Mg2GdPtCd2 (P-62m)

The starting structure is that of Mg4LaCu (P-62m), with La replaced by Gd, Cu replaced by Pt, and the Mg on one of its sites replaced by Cd.

Method
VASP relaxed the atoms and the lattice in PBE+U, with PBE PAW potentials (Mg, Cd, Gd, Pt), a 520 eV cutoff, Gaussian smearing of 0.1 eV, U = 6 eV on Gd f and 3×3×6 k-points along the computed cell's own vectors. The spins are collinear and spin–orbit coupling is left out, so no moment has an orbital part. An atom's moment is the part within a sphere round it, so the atoms' moments needn't add up to the cell's. In a test, a search of spin orders like the one below ended with antiparallel spins for three in four known antiferromagnets, and with parallel ones for seven in eight ferromagnets.

Computing times, on virtual CPUs of a shared Intel Xeon server
Method | k-points | Work | Runs | Total CPU time
PBE+U (VASP) | 3×3×6 | 1 cell of 18 atoms, relaxed | 4 | 4.2 h
A total includes any relaxation, mostly from another method's geometry, and further runs for band edges, spin states, other properties or references, whose cells and meshes can differ.

The PBE+U formation energy is against the pure elements, each relaxed by the same method, and has no fitted corrections. In a test on known compounds, such values lay typically 0.05 eV per atom from measured enthalpies, and over 0.18 in one case of ten. It doesn't show whether the crystal is stable against other compounds.

Structure
The crystal is hexagonal, P-62m (No. 189), with a = 10.139 Å, c = 4.445 Å. These and the sites are of the conventional cell, and the computed one has 18 atoms.

Element | Site | Position | Spin moment in PBE+U (μB)
Mg | 3g | 0, 0.1670, 1/2 | 0.00
Mg | 3f | 0, 0.7415, 0 | 0.00
Cd | 6k | 0.2896, 0.4708, 1/2 | 0.00
Gd | 3f | 0, 0.4122, 0 | 6.97
Pt | 1a | 0, 0, 0 | −0.01
Pt | 2c | 1/3, 2/3, 0 | −0.01

Results
Property | Method and value
Net spin moment of the 18-atom cell | PBE+U gives 22.26 μB
Formation energy | PBE+U gives −0.458 eV/atom
Volume | PBE+U gives 21.98 Å³ per atom

In PBE+U the state given has parallel spins, and no gap or one of under 0.1 eV. Its spins started with sizes of 7 μB on Gd. The crystal was first relaxed from a start with parallel spins, and one other pattern of signs was then tried at that geometry. The first state is the one given. The other had antiparallel spins that don't cancel, with a net moment of 7.45 μB for this cell, and lay 4 meV per atom of Gd above it. So small a difference leaves the true order open. The relaxation kept the symmetry of the atoms and their starting spins. Any distortions of under 0.02 Å were then averaged out.